Sc8PdCu2 (C2/m)

The starting structure is a calculated one from the Alexandria database (agm003529427).

How was it computed?
The geometry is from r2SCAN (our DFT code, 500 eV cutoff) under symmetry constraints. Single-point runs followed with the hybrid HSE06 (our DFT code). Values from PBEsol (our DFT code) follow a separate relaxation.

Computing times, on virtual CPUs of a shared AMD EPYC server
Method | k-points | One run
r2SCAN (our DFT code) | 7×7×5 | 2.1 min on 1 CPU
r2SCAN (VASP) | 7×7×5 | not given
PBEsol (our DFT code) | 7×7×5 | 78 s on 1 CPU
r2SCAN (our DFT code, second run) | 7×7×5 | 91 s on 1 CPU
HSE06 (our DFT code) | 7×7×5 | 62 s on 12 CPUs
One run is the wall time to compute the 11-atom cell from scratch, at fixed geometry with those k-points, plus any analysis of its bands, orbitals and charges, which differs between methods.

HSE06 tends to make a metal's bands too wide and its moments too large, so a GGA is often nearer to measurement. The density of states is a broadened average over interpolated bands, and can be 20% or more from the value at the Fermi level itself.

What does the calculation predict?
Property | Method and value
Formation energy (eV/atom) | r2SCAN gives −0.292, PBEsol gives −0.265
Volume per atom (Å³) | r2SCAN gives 20.56, PBEsol gives 19.89
Bulk modulus (GPa) | PBEsol gives 77
Density of states within 0.4 eV of E_F (states/eV per atom) | r2SCAN gives 0.85, HSE06 gives 0.61, PBEsol gives 0.98
Shear modulus (GPa) | PBEsol gives 32
Debye temperature from elasticity (K) | PBEsol gives 329

It has no band gap in r2SCAN, and the states at the Fermi level are mainly Sc d. It has none in HSE06 either.

What is known of its stability?
At 0 K, PBEsol finds no imaginary vibration at the zone centre.

Where are the atoms?
The crystal is monoclinic (C2/m). Its primitive cell in POSCAR format:
Sc8PdCu2
1.0
8.0031 -2.3682 -0.0185
8.0031 2.3682 -0.0185
-2.0684 0 5.9717
Sc Cu Pd
8 2 1
Direct
0.0948 0.0948 0.455
0.9052 0.9052 0.545
0.1716 0.1716 0.9774
0.8284 0.8284 0.0226
0.3039 0.3039 0.686
0.6961 0.6961 0.314
0.4692 0.4692 0.217
0.5308 0.5308 0.783
0.3194 0.3194 0.2935
0.6806 0.6806 0.7065
0 0 0